Ta4CoIr5Al6 (I-42m)

This crystal was built from Ta2Co3Al3 (P-4m2; itself made from TiCo3 by substitution) by replacing 83.3% of the Co by Ir in an ordered pattern.

Method
We optimised the atoms and lattice with plane-wave PBEsol in VASP, keeping the symmetry. For comparison we relaxed it with the machine-learned potential PET-OMat-S.

Computing times, on virtual CPUs of a shared Intel Xeon server
Method | k-points | One run
PBEsol (VASP) | 6×6×6 | not given
PET-OMat-S | n/a | under 1 s on 1 CPU
PBEsol+DMFT (w2dynamics) | 6×6×6 | 12 min on 8 CPUs
One run is the wall time to compute the 16-atom cell from scratch, at fixed geometry with those k-points, plus any analysis of its bands, orbitals and charges, which differs between methods. DMFT's k-points and times are for primitive cells, which can have fewer atoms, and one run covers its bands and all the iterations of its loop.

The density of states is a broadened average over interpolated bands, and can be 20% or more from the value at the Fermi level itself. The spins were started parallel, and another order may lie lower.

Properties
Property | PBEsol | PET-OMat-S
Formation energy (eV/atom) | −0.440 | −0.465
Spin moment per atom (μB) | 0.06 | n/a
Volume per atom (Å³) | 14.74 | 15.21
Bulk modulus (GPa) | n/a | 191
Density of states within 0.4 eV of E_F (states/eV per atom) | 0.70 | n/a

It has no band gap in PBEsol, and the states at the Fermi level are mainly Ir d and Ta d. Dynamical mean-field theory (PBEsol+DMFT in w2dynamics; U = 7.3 eV and J = 0.88 eV on Co d) describes the paramagnet at 600 K. Such results depend on U and J. The paramagnet is a Fermi liquid. It has a mass enhancement of 1.1 and no large unscreened d moment.

Stability
At 0 K, PET-OMat-S finds no imaginary vibration in a supercell of 64 atoms.

Structure
data_Ta4CoIr5Al6
_symmetry_space_group_name_H-M 'I-42m'
_symmetry_Int_Tables_number 121
_cell_length_a 5.514
_cell_length_b 5.514
_cell_length_c 15.515
_cell_angle_alpha 90
_cell_angle_beta 90
_cell_angle_gamma 90
loop_
_atom_site_label
_atom_site_fract_x
_atom_site_fract_y
_atom_site_fract_z
Al1 0.2594 0.2594 0.3807
Al2 0 0 0.2535
Ir1 0.2484 0.2484 0.1313
Co1 0 0 0
Ir2 0 0 0.5
Ta1 0 0.5 0
Ta2 0 0.5 0.25